Computed properties of V3Cr2W7 (Immm)

V3Cr2W7 was modelled from VW3 (Fm-3m) by replacing 22.2% of the W by Cr in an ordered pattern.

We optimised the atoms and lattice with plane-wave r2SCAN in our DFT code, keeping the symmetry. We then ran LDA (VASP) on the result. For comparison we relaxed it with PBEsol (our DFT code) and the machine-learned potential SevenNet-0.

Computing times, on virtual CPUs of a shared AMD EPYC server
Method | k-points | One run
r2SCAN (our DFT code) | 7×7×7 | 1.9 min on 1 CPU
PBEsol (our DFT code) | 7×7×7 | 81 s on 1 CPU
LDA (VASP) | 7×7×7 | not given
SevenNet-0 | n/a | under 1 s on 1 CPU
PBEsol+DMFT (w2dynamics) | 8×8×8 | not given
One run is the wall time to compute the 12-atom cell from scratch, at fixed geometry with those k-points, plus any analysis of its bands, orbitals and charges, which differs between methods. DMFT's k-points and times are for primitive cells, which can have fewer atoms, and one run covers its bands and all the iterations of its loop.

The properties listed below are for a state with no moment on Cr. The density of states is a broadened average over interpolated bands, and can be 20% or more from the value at the Fermi level itself.

The crystal is orthorhombic, Immm (No. 71), with a = 4.339 Å, b = 6.142 Å, c = 13.001 Å. Its sites are V 4i (0, 0, 0.3327), 2a (0, 0, 0); Cr 4j (1/2, 0, 0.1671); W 2d (0, 1/2, 0), 4h (1/2, 0.244, 0), 8l (0, 0.247, 0.1691).

Property | r2SCAN | PBEsol | SevenNet-0 | LDA
Formation energy (eV/atom) | −0.010 | −0.050 | −0.192 | n/a
Volume per atom (Å³) | 14.44 | 14.21 | 14.71 | n/a
Bulk modulus (GPa) | n/a | 287 | 269 | n/a
Density of states within 0.4 eV of E_F (states/eV per atom) | 0.49 | 0.51 | n/a | 0.53
Shear modulus (GPa) | n/a | 124 | 34 | n/a
Debye temperature from elasticity (K) | n/a | 395 | 212 | n/a

It has no band gap in r2SCAN, and the states at the Fermi level are mainly W d and V d. Dynamical mean-field theory (PBEsol+DMFT in w2dynamics; U = 4.5 eV and J = 0.7 eV on Cr d; U = 4.9 eV and J = 0.64 eV on V d) describes the paramagnet at 600 K. Such results depend on U and J. The paramagnet is a Fermi liquid. It has a mass enhancement of 1.1 and no large unscreened d moment.

At 0 K, r2SCAN finds no imaginary vibration at the zone centre. Its r2SCAN energy of mixing from VW3 and VCr3 in the Fm-3m structure is +34 meV/atom.